Relaxed structures: IrCoSi

Superlattices of IrCoSi and IrCoGe were built with (001) interfaces. Each has n planes of Si and then n of Ge, and n was varied. Indices refer to the conventional cell of the ordered crystal (P4/nmm). Each stands free: its atoms and lattice relaxed, so the two kinds of layer share one in-plane lattice. The two pure crystals are given unstrained, in the same structure.

Ir2Co2SiGe (P4mm), 1 + 1 superlattice, spin-polarized, relaxed in PBEsol (VASP):
{"group": "P4mm", "cell": {"a": 3.575, "c": 5.906}, "sites": [["Co", "2c", 0, 0.5, 0.0088], ["Ge", "1b", 0.5, 0.5, 0.7468], ["Ir", "1a", 0, 0, 0.6466], ["Ir", "1b", 0.5, 0.5, 0.3373], ["Si", "1a", 0, 0, 0.2518]]}

Ir2Co2SiGe (P4/nmm), 2 + 2 superlattice, spin-polarized, relaxed in PBEsol (VASP):
{"group": "P4/nmm", "origin": 2, "cell": {"a": 3.569, "c": 11.828}, "sites": [["Co", "2a", 0.25, 0.75, 0], ["Co", "2b", 0.25, 0.75, 0.5], ["Ge", "2c", 0.25, 0.25, 0.629], ["Ir", "2c", 0.25, 0.25, 0.3212], ["Ir", "2c", 0.25, 0.25, 0.8333], ["Si", "2c", 0.25, 0.25, 0.1234]]}

IrCoGe (P4/nmm), spin-polarized, relaxed in PBEsol (VASP):
{"group": "P4/nmm", "origin": 2, "cell": {"a": 3.627, "c": 5.952}, "sites": [["Co", "2a", 0.25, 0.75, 0], ["Ge", "2c", 0.25, 0.25, 0.2568], ["Ir", "2c", 0.25, 0.25, 0.6623]]}
